Relaxed structures: Mg14SiBi

In Mg14SiBi, every Bi atom was replaced by As, Sb or Pb. Each began in the structure of Mg14SiBi, and the atoms and the lattice relaxed within its symmetry.

Mg14SiSb (Amm2), relaxed in PBE (VASP):
{"group": "Amm2", "cell": {"a": 10.175, "b": 6.426, "c": 10.928}, "sites": [["Mg", "2a", 0, 0, 0.1643], ["Mg", "2a", 0, 0, 0.6634], ["Mg", "4c", 0.2464, 0, 0.835], ["Mg", "4c", 0.2551, 0, 0.3321], ["Mg", "4d", 0, 0.2476, 0.4158], ["Mg", "4e", 0.5, 0.2493, 0.9138], ["Mg", "8f", 0.2569, 0.2438, 0.0835], ["Sb", "2b", 0.5, 0, 0.6701], ["Si", "2b", 0.5, 0, 0.175]]}
